Relaxed structures: Ba3CaFe2O9

In Ba3CaFe2O9, one Fe atom in 6 was replaced by Ni, Cu or Ga. All runs used one cell of 45 atoms, in which the atoms and the lattice relaxed.

Ni substituting for Fe in Ba3CaFe2O9 (P-3m1), 1 in 6, spin-polarized, relaxed in r2SCAN:
{"group": "R3", "cell": {"a": 9.843, "c": 21.148}, "sites": [["Ba", "3a", 0, 0, 0.1078], ["Ba", "3a", 0, 0, 0.4394], ["Ba", "3a", 0, 0, 0.7724], ["Ba", "9b", 0.0001, 0.3311, 0.2272], ["Ba", "9b", 0.0008, 0.6672, 0.6663], ["Ca", "9b", 0.002, 0.6675, 0.8336], ["Fe", "3a", 0, 0, 0.6105], ["Fe", "3a", 0, 0, 0.9443], ["Fe", "9b", 0.0002, 0.3317, 0.3886], ["Ni", "3a", 0, 0, 0.2784], ["O", "9b", 0.0001, 0.1657, 0.6664], ["O", "9b", 0.0002, 0.1729, 0.3347], ["O", "9b", 0.0003, 0.8502, 0.5639], ["O", "9b", 0.0008, 0.4833, 0.4354], ["O", "9b", 0.1499, 0.1497, 0.8977], ["O", "9b", 0.1503, 0.3339, 0.1026], ["O", "9b", 0.1508, 0.3335, 0.4359], ["O", "9b", 0.1508, 0.1507, 0.2301], ["O", "9b", 0.1662, 0.0003, 0.0001]]}

Ni substituting for Fe in Ba3CaFe2O9 (P-3m1), 1 in 6, spin-polarized, relaxed in PBEsol:
{"group": "R3", "cell": {"a": 9.754, "c": 20.99}, "sites": [["Ba", "3a", 0, 0, 0.1058], ["Ba", "3a", 0, 0, 0.4412], ["Ba", "3a", 0, 0, 0.7723], ["Ba", "9b", 0.0002, 0.6671, 0.333], ["Ba", "9b", 0.0022, 0.3355, 0.2273], ["Ca", "9b", 0.0014, 0.6671, 0.167], ["Fe", "3a", 0, 0, 0.2784], ["Fe", "3a", 0, 0, 0.9445], ["Fe", "9b", 0.0004, 0.3327, 0.7214], ["Ni", "3a", 0, 0, 0.6127], ["O", "9b", 0, 0.8493, 0.2311], ["O", "9b", 0.0001, 0.8493, 0.8974], ["O", "9b", 0.0002, 0.1712, 0.6674], ["O", "9b", 0.0004, 0.1662, 0.9999], ["O", "9b", 0.0008, 0.4842, 0.7689], ["O", "9b", 0.1509, 0.3339, 0.4358], ["O", "9b", 0.1516, 0.1515, 0.5632], ["O", "9b", 0.1517, 0.3336, 0.7691], ["O", "9b", 0.1665, 0.0005, 0.3335]]}

Ni substituting for Fe in Ba3CaFe2O9 (P-3m1), 1 in 6, spin-polarized, relaxed in r2SCAN+rVV10:
{"group": "R3", "cell": {"a": 9.803, "c": 21.049}, "sites": [["Ba", "3a", 0, 0, 0.1065], ["Ba", "3a", 0, 0, 0.4415], ["Ba", "3a", 0, 0, 0.7731], ["Ba", "9b", 0.0006, 0.6669, 0.9996], ["Ba", "9b", 0.0022, 0.3354, 0.2266], ["Ca", "9b", 0.0019, 0.6673, 0.167], ["Fe", "3a", 0, 0, 0.2779], ["Fe", "3a", 0, 0, 0.9442], ["Fe", "9b", 0.0006, 0.3319, 0.7216], ["Ni", "3a", 0, 0, 0.6122], ["O", "9b", 0.0002, 0.1659, 0.9999], ["O", "9b", 0.0002, 0.85, 0.8972], ["O", "9b", 0.0003, 0.1724, 0.6678], ["O", "9b", 0.0008, 0.4836, 0.7689], ["O", "9b", 0.1502, 0.1501, 0.2308], ["O", "9b", 0.1503, 0.3339, 0.436], ["O", "9b", 0.1508, 0.1507, 0.5633], ["O", "9b", 0.1511, 0.3335, 0.7694], ["O", "9b", 0.1662, 0.0004, 0.3333]]}

Cu substituting for Fe in Ba3CaFe2O9 (P-3m1), 1 in 6, spin-polarized, relaxed in r2SCAN:
{"group": "R3", "cell": {"a": 9.841, "c": 21.169}, "sites": [["Ba", "3a", 0, 0, 0.1054], ["Ba", "3a", 0, 0, 0.4408], ["Ba", "3a", 0, 0, 0.7713], ["Ba", "9b", 0.0017, 0.6669, 0.333], ["Ba", "9b", 0.0027, 0.3358, 0.2279], ["Ca", "9b", 0.0009, 0.6658, 0.4998], ["Cu", "3a", 0, 0, 0.6128], ["Fe", "3a", 0, 0, 0.2778], ["Fe", "3a", 0, 0, 0.9443], ["Fe", "9b", 0.0026, 0.3335, 0.0554], ["O", "9b", 0.0001, 0.8467, 0.5624], ["O", "9b", 0.0001, 0.1685, 0.6673], ["O", "9b", 0.0002, 0.4829, 0.1021], ["O", "9b", 0.0002, 0.8503, 0.2313], ["O", "9b", 0.0006, 0.485, 0.7693], ["O", "9b", 0.0007, 0.1673, 0.0003], ["O", "9b", 0.1499, 0.1496, 0.8979], ["O", "9b", 0.1501, 0.3342, 0.7688], ["O", "9b", 0.1665, 0.499, 0.0004]]}

Cu substituting for Fe in Ba3CaFe2O9 (P-3m1), 1 in 6, spin-polarized, relaxed in PBEsol:
{"group": "R3", "cell": {"a": 9.756, "c": 21.024}, "sites": [["Ba", "3a", 0, 0, 0.1078], ["Ba", "3a", 0, 0, 0.4378], ["Ba", "3a", 0, 0, 0.772], ["Ba", "9b", 0.0018, 0.667, 0.9997], ["Ba", "9b", 0.0027, 0.3359, 0.8946], ["Ca", "9b", 0.0009, 0.6656, 0.1665], ["Cu", "3a", 0, 0, 0.2794], ["Fe", "3a", 0, 0, 0.6117], ["Fe", "3a", 0, 0, 0.945], ["Fe", "9b", 0.0027, 0.3335, 0.7216], ["O", "9b", 0.0002, 0.4835, 0.7688], ["O", "9b", 0.0004, 0.8495, 0.898], ["O", "9b", 0.0004, 0.1697, 0.3341], ["O", "9b", 0.0007, 0.4858, 0.4359], ["O", "9b", 0.001, 0.1671, 0.667], ["O", "9b", 0.1507, 0.1504, 0.5646], ["O", "9b", 0.1512, 0.3343, 0.4354], ["O", "9b", 0.1547, 0.1546, 0.229], ["O", "9b", 0.1668, 0.4991, 0.667]]}

Ga substituting for Fe in Ba3CaFe2O9 (P-3m1), 1 in 6, spin-polarized, relaxed in r2SCAN:
{"group": "R3", "cell": {"a": 9.948, "c": 21.289}, "sites": [["Ba", "3a", 0, 0, 0.1078], ["Ba", "3a", 0, 0, 0.4411], ["Ba", "3a", 0, 0, 0.7711], ["Ba", "9b", 0.0009, 0.6684, 0.9991], ["Ba", "9b", 0.0044, 0.3371, 0.8941], ["Ca", "9b", 0.0001, 0.6723, 0.8335], ["Fe", "3a", 0, 0, 0.6097], ["Fe", "3a", 0, 0, 0.9454], ["Fe", "9b", 0.011, 0.3352, 0.0584], ["Ga", "3a", 0, 0, 0.2718], ["O", "9b", 0.0004, 0.836, 0.2305], ["O", "9b", 0.0015, 0.4864, 0.772], ["O", "9b", 0.0019, 0.4847, 0.4337], ["O", "9b", 0.003, 0.8525, 0.5609], ["O", "9b", 0.148, 0.3352, 0.4359], ["O", "9b", 0.1492, 0.1465, 0.899], ["O", "9b", 0.1504, 0.4817, 0.0047], ["O", "9b", 0.1535, 0.0004, 0.6615], ["O", "9b", 0.1651, 0.0007, 0.0011]]}

Ga substituting for Fe in Ba3CaFe2O9 (P-3m1), 1 in 6, spin-polarized, relaxed in PBEsol:
{"group": "R3", "cell": {"a": 9.83, "c": 21.124}, "sites": [["Ba", "3a", 0, 0, 0.1082], ["Ba", "3a", 0, 0, 0.4415], ["Ba", "3a", 0, 0, 0.7704], ["Ba", "9b", 0.0002, 0.6653, 0.3325], ["Ba", "9b", 0.0002, 0.3298, 0.2274], ["Ca", "9b", 0.0054, 0.6676, 0.4999], ["Fe", "3a", 0, 0, 0.6113], ["Fe", "3a", 0, 0, 0.9459], ["Fe", "9b", 0.0086, 0.3346, 0.0569], ["Ga", "3a", 0, 0, 0.2766], ["O", "9b", 0, 0.1583, 0.6631], ["O", "9b", 0.0002, 0.1653, 0.001], ["O", "9b", 0.0009, 0.8372, 0.2299], ["O", "9b", 0.0012, 0.4866, 0.7712], ["O", "9b", 0.0015, 0.4854, 0.4338], ["O", "9b", 0.0024, 0.8515, 0.5617], ["O", "9b", 0.1491, 0.335, 0.4355], ["O", "9b", 0.1502, 0.1479, 0.8989], ["O", "9b", 0.1543, 0.4858, 0.0035]]}

Ga substituting for Fe in Ba3CaFe2O9 (P-3m1), 1 in 6, spin-polarized, relaxed in r2SCAN+rVV10:
{"group": "R3", "cell": {"a": 9.881, "c": 21.166}, "sites": [["Ba", "3a", 0, 0, 0.1088], ["Ba", "3a", 0, 0, 0.4418], ["Ba", "3a", 0, 0, 0.7722], ["Ba", "9b", 0.0013, 0.6669, 0.6658], ["Ba", "9b", 0.0042, 0.3369, 0.8933], ["Ca", "9b", 0.0048, 0.6669, 0.4999], ["Fe", "3a", 0, 0, 0.6111], ["Fe", "3a", 0, 0, 0.9456], ["Fe", "9b", 0.0093, 0.3355, 0.0573], ["Ga", "3a", 0, 0, 0.2759], ["O", "9b", 0.001, 0.4859, 0.7713], ["O", "9b", 0.0011, 0.8381, 0.23], ["O", "9b", 0.0016, 0.4846, 0.4339], ["O", "9b", 0.002, 0.8518, 0.5618], ["O", "9b", 0.1486, 0.3347, 0.4358], ["O", "9b", 0.1496, 0.1472, 0.8984], ["O", "9b", 0.1536, 0.4854, 0.0038], ["O", "9b", 0.1566, 0.0004, 0.6629], ["O", "9b", 0.1651, 0.0002, 0.0006]]}
